Relaxed structures: K5Cl4Br

The amount of Sr in K5Cl4Br was varied, by putting it in place of one K atom (site 2 of 3) in cells of 30 and 10 atoms. In each cell the atoms and the lattice relaxed.

Sr substituting for K (site 2 of 3) in K5Cl4Br (R-3m), 6.67% Sr, spin-polarized, relaxed in PBE (VASP):
{"group": "C2/m", "cell": {"a": 7.976, "b": 13.811, "c": 18.897, "beta": 98.08}, "sites": [["Br", "2a", 0, 0, 0], ["Br", "4g", 0, 0.3332, 0], ["Cl", "4i", 0.0986, 0.5, 0.7953], ["Cl", "4i", 0.2254, 0, 0.5915], ["Cl", "8j", 0.0977, 0.1666, 0.7938], ["Cl", "8j", 0.1829, 0.3475, 0.5914], ["K", "4h", 0, 0.1666, 0.5], ["K", "4i", 0.0999, 0, 0.2998], ["K", "4i", 0.2019, 0.5, 0.1061], ["K", "8j", 0.1, 0.3333, 0.2997], ["K", "8j", 0.2022, 0.1666, 0.1062], ["Sr", "2d", 0, 0.5, 0.5]]}

Sr substituting for K (site 2 of 3) in K5Cl4Br (R-3m), 20% Sr, spin-polarized, relaxed in PBE (VASP) (doubtful):
10
Lattice="-4.4166 0 0 2.2083 -3.8249 0 2.2083 1.275 19.6804" pbc="T T T"
Br 0 0 0
K 0 -2.55 2.061
Cl -2.208 -1.275 3.945
K 0 0 5.822
Cl 0 -2.55 7.737
Sr 2.208 -1.275 9.84
Cl 0 0 11.943
K 0 -2.55 13.858
Cl 2.208 -1.275 15.735
K 0 0 17.62
